CaAuSi3 (I4mm)

This crystal was built from CaCuSi3 (Imm2) by replacing Cu by Au.

We optimised the atoms and lattice with plane-wave r2SCAN, keeping the symmetry. For comparison we relaxed it with PBEsol.

Computing times, on virtual CPUs of a shared AMD EPYC server
Method | k-points | One run
r2SCAN | 10×10×10 | 59 s on 1 CPU
PBEsol | 10×10×10 | 35 s on 1 CPU
r2SCAN+SOC | 10×10×10 | 95 s on 1 CPU
HSE06 | 8×8×8 | 58 s on 4 CPUs
One run is the wall time to compute the 5-atom cell from scratch, at fixed geometry with those k-points, plus any analysis of its bands, orbitals and charges, which differs between methods.

The plasma energy is the unscreened one, from the bands' slopes on the Fermi surface, which was sampled on a fine grid of its own, and not on the k-mesh. It is not the plasmon's energy, which is shifted by transitions between bands. Among metals that have been measured, Drude fits to optical data mostly come within 10% of such values for simple and noble metals. They are up to about 40% lower for transition metals and their compounds, and lower still for strongly correlated ones. The mean over directions is a root mean square, and can be far from the value in any one direction: here the values in the basal plane and along c differ by a factor of up to 2.2. Spin-orbit coupling can matter with Au: in tests on metals with 5d elements, it lowered the plasma energy by 5% typically and 17% at most. The resistivity is only the part that phonons cause in a perfect, ordered crystal, by the Boltzmann equation with harmonic phonons and no thermal expansion. In tests, half of 74 compounds measured 1.1 to 2 times r2SCAN's value, or 1.2 to 2.1 times PBEsol's, in part from their defects. A quarter measured more, carbides often several times as much, and a few about a third less than was computed. Spin-orbit coupling is left out, and can matter with Au: in tests with Ta, W, Re, Ir and Pt, leaving it out put the resistivity 4 to 36% low. The mean over directions is the inverse of the mean conductivity, and is near a polycrystal's value.

data_CaAuSi3
_symmetry_space_group_name_H-M 'I4mm'
_symmetry_Int_Tables_number 107
_cell_length_a 4.318
_cell_length_b 4.318
_cell_length_c 9.906
_cell_angle_alpha 90
_cell_angle_beta 90
_cell_angle_gamma 90
loop_
_atom_site_label
_atom_site_fract_x
_atom_site_fract_y
_atom_site_fract_z
Si1 0 0 0.3816
Si2 0 0.5 0.2573
Ca1 0 0 0.9992
Au1 0 0 0.628

Property | r2SCAN | PBEsol
Formation energy (eV/atom) | −0.332 | −0.406
Volume per atom (Å³) | 18.47 | 18.21
Resistivity from phonons at 300 K (mean over directions), in μΩ cm | 26.2 | 22.3
Drude plasma energy (mean over directions), in eV | 5.50 | 5.45

It has no band gap in r2SCAN. It has none in HSE06 either.

At 0 K, r2SCAN finds no imaginary vibration in a supercell of 320 atoms.